Relaxed structures: Y2Ni3MnGe4

Biaxial strain was applied to Y2Ni3MnGe4 in the (001) plane. Positive strain is tensile. The atoms and the rest of the lattice relaxed, so that the only stress is the imposed one.

Y2Ni3MnGe4 (P-4m2), -0.8% biaxial strain in the (001) plane, spin-polarized, relaxed in r2SCAN (VASP):
{"group": "P-4m2", "cell": {"a": 4.003, "c": 10.094}, "sites": [["Ge", "1c", 0.5, 0.5, 0.5], ["Ge", "1d", 0, 0, 0.5], ["Ge", "2g", 0, 0.5, 0.8562], ["Mn", "1a", 0, 0, 0], ["Ni", "1b", 0.5, 0.5, 0], ["Ni", "2g", 0, 0.5, 0.624], ["Y", "2g", 0, 0.5, 0.2582]]}

Y2Ni3MnGe4 (P-4m2), -0.8% biaxial strain in the (001) plane, spin-polarized, relaxed in PBEsol (Quantum ESPRESSO):
{"group": "P-4m2", "cell": {"a": 3.954, "c": 9.967}, "sites": [["Ge", "1c", 0.5, 0.5, 0.5], ["Ge", "1d", 0, 0, 0.5], ["Ge", "2g", 0, 0.5, 0.8614], ["Mn", "1a", 0, 0, 0], ["Ni", "1b", 0.5, 0.5, 0], ["Ni", "2g", 0, 0.5, 0.6275], ["Y", "2g", 0, 0.5, 0.256]]}

Y2Ni3MnGe4 (P-4m2), -1.6% biaxial strain in the (001) plane, spin-polarized, relaxed in r2SCAN (VASP):
{"group": "P-4m2", "cell": {"a": 3.971, "c": 10.183}, "sites": [["Ge", "1c", 0.5, 0.5, 0.5], ["Ge", "1d", 0, 0, 0.5], ["Ge", "2g", 0, 0.5, 0.856], ["Mn", "1a", 0, 0, 0], ["Ni", "1b", 0.5, 0.5, 0], ["Ni", "2g", 0, 0.5, 0.6255], ["Y", "2g", 0, 0.5, 0.258]]}

Y2Ni3MnGe4 (P-4m2), -1.6% biaxial strain in the (001) plane, spin-polarized, relaxed in PBEsol (Quantum ESPRESSO):
{"group": "P-4m2", "cell": {"a": 3.922, "c": 10.055}, "sites": [["Ge", "1c", 0.5, 0.5, 0.5], ["Ge", "1d", 0, 0, 0.5], ["Ge", "2g", 0, 0.5, 0.8612], ["Mn", "1a", 0, 0, 0], ["Ni", "1b", 0.5, 0.5, 0], ["Ni", "2g", 0, 0.5, 0.6292], ["Y", "2g", 0, 0.5, 0.256]]}

Y2Ni3MnGe4 (P-4m2), -2.4% biaxial strain in the (001) plane, spin-polarized, relaxed in r2SCAN (VASP):
{"group": "P-4m2", "cell": {"a": 3.938, "c": 10.303}, "sites": [["Ge", "1c", 0.5, 0.5, 0.5], ["Ge", "1d", 0, 0, 0.5], ["Ge", "2g", 0, 0.5, 0.8556], ["Mn", "1a", 0, 0, 0], ["Ni", "1b", 0.5, 0.5, 0], ["Ni", "2g", 0, 0.5, 0.6276], ["Y", "2g", 0, 0.5, 0.2578]]}

Y2Ni3MnGe4 (P-4m2), -2.4% biaxial strain in the (001) plane, spin-polarized, relaxed in PBEsol (Quantum ESPRESSO):
{"group": "P-4m2", "cell": {"a": 3.89, "c": 10.16}, "sites": [["Ge", "1c", 0.5, 0.5, 0.5], ["Ge", "1d", 0, 0, 0.5], ["Ge", "2g", 0, 0.5, 0.8613], ["Mn", "1a", 0, 0, 0], ["Ni", "1b", 0.5, 0.5, 0], ["Ni", "2g", 0, 0.5, 0.6314], ["Y", "2g", 0, 0.5, 0.2559]]}

Y2Ni3MnGe4 (P-4m2), -2.4% biaxial strain in the (001) plane, other dimensions held, spin-polarized, relaxed in r2SCAN (VASP):
{"group": "P-4m2", "cell": {"a": 3.938, "c": 10.012}, "sites": [["Ge", "1c", 0.5, 0.5, 0.5], ["Ge", "1d", 0, 0, 0.5], ["Ge", "2g", 0, 0.5, 0.8567], ["Mn", "1a", 0, 0, 0], ["Ni", "1b", 0.5, 0.5, 0], ["Ni", "2g", 0, 0.5, 0.6256], ["Y", "2g", 0, 0.5, 0.2575]]}

Y2Ni3MnGe4 (P-4m2), -2.4% biaxial strain in the (001) plane, other dimensions held, spin-polarized, relaxed in PBEsol (Quantum ESPRESSO):
{"group": "P-4m2", "cell": {"a": 3.89, "c": 9.882}, "sites": [["Ge", "1c", 0.5, 0.5, 0.5], ["Ge", "1d", 0, 0, 0.5], ["Ge", "2g", 0, 0.5, 0.8618], ["Mn", "1a", 0, 0, 0], ["Ni", "1b", 0.5, 0.5, 0], ["Ni", "2g", 0, 0.5, 0.6292], ["Y", "2g", 0, 0.5, 0.2553]]}
